MnCo2B (Pnma)

This crystal was derived from FeCo2B (Pnma) by replacing Fe by Mn.

We optimised the atoms and lattice with plane-wave PBEsol in VASP, keeping the symmetry. We then ran SCAN (VASP) on the result. For comparison we relaxed it with the machine-learned potential MACE-MPA-0.

Computing times, on virtual CPUs of a shared server
Method | k-points | One run
PBEsol (VASP) | 7×5×8 | 4.2 min on 12 CPUs
SCAN (VASP) | 7×5×8 | 14 min on 16 CPUs
MACE-MPA-0 | n/a | under 1 s on 1 CPU
One run is the wall time to compute the 16-atom cell from scratch, at fixed geometry with those k-points, plus any analysis of its bands, orbitals and charges, which differs between methods.

The density of states is a broadened average over interpolated bands, and can be 20% or more from the value at the Fermi level itself. The formation energy's elemental references include antiferromagnetic fcc Mn. The spins were started parallel, and another order may lie lower.

{"space_group": "Pnma (No. 62)", "abc_angstrom": [5.236, 6.484, 4.399], "angles": [90, 90, 90], "sites": [["B", "4c", 0.3868, 0.25, 0.4193], ["Mn", "4c", 0.0175, 0.25, 0.6197], ["Co", "8d", 0.1795, 0.0515, 0.152]]}

At 0 K, MACE-MPA-0 finds no imaginary vibration in a supercell of 64 atoms.

Property | Method and value
Formation energy (eV/atom) | PBEsol gives −0.270, MACE-MPA-0 gives −0.243
Spin moment per atom (μB) | PBEsol gives 1.19, SCAN gives 1.43
Volume per atom (Å³) | PBEsol gives 9.33, MACE-MPA-0 gives 9.65
Bulk modulus (GPa) | MACE-MPA-0 gives 179
Density of states within 0.4 eV of E_F (states/eV per atom) | PBEsol gives 0.91, SCAN gives 0.50

It has no band gap in PBEsol, and the states at the Fermi level are mainly Co d and Mn d.